Monoclinic TaNb3C5 from first principles

This crystal was modelled from Ta4N5 (I4/m) by replacing N by C, then replacing 75% of the Ta by Nb in an ordered pattern.

Method
We optimised the atoms and lattice with plane-wave r2SCAN in VASP, keeping the symmetry. For comparison we relaxed it with PBEsol (VASP) and the machine-learned potential PET-OMat-S.

Computing times, on virtual CPUs of a shared Intel Xeon server
Method | k-points | One run
r2SCAN (VASP) | 9×9×9 | not given
r2SCAN (GPAW) | 9×9×9 | 6.2 min on 8 CPUs
PBEsol (VASP) | 9×9×9 | not given
mBEEF (VASP) | 9×9×9 | not given
PET-OMat-S | n/a | under 1 s on 1 CPU
One run is the wall time to compute the 9-atom cell from scratch, at fixed geometry with those k-points, plus any analysis of its bands, orbitals and charges, which differs between methods.

The formation energy's elemental references include diamond-cubic C. The density of states is a broadened average over interpolated bands, and can be 20% or more from the value at the Fermi level itself.

Structure
Monoclinic, Cm (No. 8), with a = 9.982 Å, b = 4.385 Å, c = 7.058 Å, β = 134.9°
C 2a (0.001, 0, 0.000), 2a (0.392, 0, 0.199), 2a (0.607, 0, 0.800), 2a (0.810, 0, 0.418), 2a (0.191, 0, 0.586)
Nb 2a (0.708, 0, 0.602), 2a (0.291, 0, 0.397), 2a (0.895, 0, 0.186)
Ta 2a (0.105, 0, 0.813)

Stability
At 0 K, PET-OMat-S finds no imaginary vibration in a supercell of 72 atoms.

Properties
Property | Method and value
Formation energy (eV/atom) | r2SCAN gives −0.201, PBEsol gives −0.089, PET-OMat-S gives −0.094
Volume per atom (Å³) | r2SCAN gives 12.15, PBEsol gives 11.85, PET-OMat-S gives 12.23
Bulk modulus (GPa) | PET-OMat-S gives 237
Density of states within 0.4 eV of E_F (states/eV per atom) | r2SCAN gives 0.36, PBEsol gives 0.40

It has no band gap in r2SCAN, and the states at the Fermi level are mainly C p and Nb d.